Relaxed structures: InGa5Al2Se8

Biaxial strain was applied to InGa5Al2Se8 in the (0001) plane. Positive strain is tensile. Indices refer to the conventional cell of the ordered crystal (P3m1). The atoms and the rest of the lattice relaxed, so that the only stress is the imposed one.

InGa5Al2Se8 (P3m1), -3% biaxial strain in the (0001) plane, relaxed in PBE+D3(BJ) (GPAW):
{"group": "P3m1", "cell": {"a": 3.681, "c": 32.807}, "sites": [["Al", "1b", "1/3", "2/3", 0.5366], ["Al", "1c", "2/3", "1/3", 0.2884], ["Ga", "1a", 0, 0, 0.7941], ["Ga", "1b", "1/3", "2/3", 0.0406], ["Ga", "1b", "1/3", "2/3", 0.4605], ["Ga", "1b", "1/3", "2/3", 0.9659], ["Ga", "1c", "2/3", "1/3", 0.2123], ["In", "1a", 0, 0, 0.7146], ["Se", "1a", 0, 0, 0.078], ["Se", "1a", 0, 0, 0.9282], ["Se", "1b", "1/3", "2/3", 0.1744], ["Se", "1b", "1/3", "2/3", 0.3246], ["Se", "1b", "1/3", "2/3", 0.6695], ["Se", "1b", "1/3", "2/3", 0.8316], ["Se", "1c", "2/3", "1/3", 0.4227], ["Se", "1c", "2/3", "1/3", 0.5729]]}

InGa5Al2Se8 (P3m1), -1.5% biaxial strain in the (0001) plane, relaxed in PBE+D3(BJ) (GPAW):
{"group": "P3m1", "cell": {"a": 3.738, "c": 32.536}, "sites": [["Al", "1b", "1/3", "2/3", 0.537], ["Al", "1c", "2/3", "1/3", 0.2887], ["Ga", "1a", 0, 0, 0.7943], ["Ga", "1b", "1/3", "2/3", 0.041], ["Ga", "1b", "1/3", "2/3", 0.4603], ["Ga", "1b", "1/3", "2/3", 0.9657], ["Ga", "1c", "2/3", "1/3", 0.2119], ["In", "1a", 0, 0, 0.7141], ["Se", "1a", 0, 0, 0.0779], ["Se", "1a", 0, 0, 0.9285], ["Se", "1b", "1/3", "2/3", 0.1746], ["Se", "1b", "1/3", "2/3", 0.3244], ["Se", "1b", "1/3", "2/3", 0.6696], ["Se", "1b", "1/3", "2/3", 0.8314], ["Se", "1c", "2/3", "1/3", 0.4229], ["Se", "1c", "2/3", "1/3", 0.5727]]}

InGa5Al2Se8 (P3m1), +1.5% biaxial strain in the (0001) plane, relaxed in PBE+D3(BJ) (GPAW):
{"group": "P3m1", "cell": {"a": 3.852, "c": 31.953}, "sites": [["Al", "1b", "1/3", "2/3", 0.5378], ["Al", "1c", "2/3", "1/3", 0.2892], ["Ga", "1a", 0, 0, 0.7949], ["Ga", "1b", "1/3", "2/3", 0.0422], ["Ga", "1b", "1/3", "2/3", 0.4596], ["Ga", "1b", "1/3", "2/3", 0.9653], ["Ga", "1c", "2/3", "1/3", 0.2111], ["In", "1a", 0, 0, 0.7131], ["Se", "1a", 0, 0, 0.078], ["Se", "1a", 0, 0, 0.9292], ["Se", "1b", "1/3", "2/3", 0.1747], ["Se", "1b", "1/3", "2/3", 0.3237], ["Se", "1b", "1/3", "2/3", 0.6697], ["Se", "1b", "1/3", "2/3", 0.831], ["Se", "1c", "2/3", "1/3", 0.4232], ["Se", "1c", "2/3", "1/3", 0.5723]]}

InGa5Al2Se8 (P3m1), +3% biaxial strain in the (0001) plane, relaxed in PBE+D3(BJ) (GPAW):
{"group": "P3m1", "cell": {"a": 3.909, "c": 31.629}, "sites": [["Al", "1b", "1/3", "2/3", 0.5383], ["Al", "1c", "2/3", "1/3", 0.2896], ["Ga", "1a", 0, 0, 0.7952], ["Ga", "1b", "1/3", "2/3", 0.0428], ["Ga", "1b", "1/3", "2/3", 0.4593], ["Ga", "1b", "1/3", "2/3", 0.9651], ["Ga", "1c", "2/3", "1/3", 0.2106], ["In", "1a", 0, 0, 0.7124], ["Se", "1a", 0, 0, 0.0781], ["Se", "1a", 0, 0, 0.9295], ["Se", "1b", "1/3", "2/3", 0.1747], ["Se", "1b", "1/3", "2/3", 0.3235], ["Se", "1b", "1/3", "2/3", 0.6697], ["Se", "1b", "1/3", "2/3", 0.8308], ["Se", "1c", "2/3", "1/3", 0.4234], ["Se", "1c", "2/3", "1/3", 0.5721]]}

InGa5Al2Se8 (P3m1), +3% biaxial strain in the (0001) plane, other dimensions held, relaxed in PBE+D3(BJ) (GPAW):
{"group": "P3m1", "cell": {"a": 3.909, "c": 32.253}, "sites": [["Al", "1b", "1/3", "2/3", 0.5377], ["Al", "1c", "2/3", "1/3", 0.289], ["Ga", "1a", 0, 0, 0.7946], ["Ga", "1b", "1/3", "2/3", 0.0418], ["Ga", "1b", "1/3", "2/3", 0.4601], ["Ga", "1b", "1/3", "2/3", 0.9654], ["Ga", "1c", "2/3", "1/3", 0.2113], ["In", "1a", 0, 0, 0.7132], ["Se", "1a", 0, 0, 0.0766], ["Se", "1a", 0, 0, 0.9303], ["Se", "1b", "1/3", "2/3", 0.1759], ["Se", "1b", "1/3", "2/3", 0.3224], ["Se", "1b", "1/3", "2/3", 0.6711], ["Se", "1b", "1/3", "2/3", 0.8297], ["Se", "1c", "2/3", "1/3", 0.4247], ["Se", "1c", "2/3", "1/3", 0.5712]]}
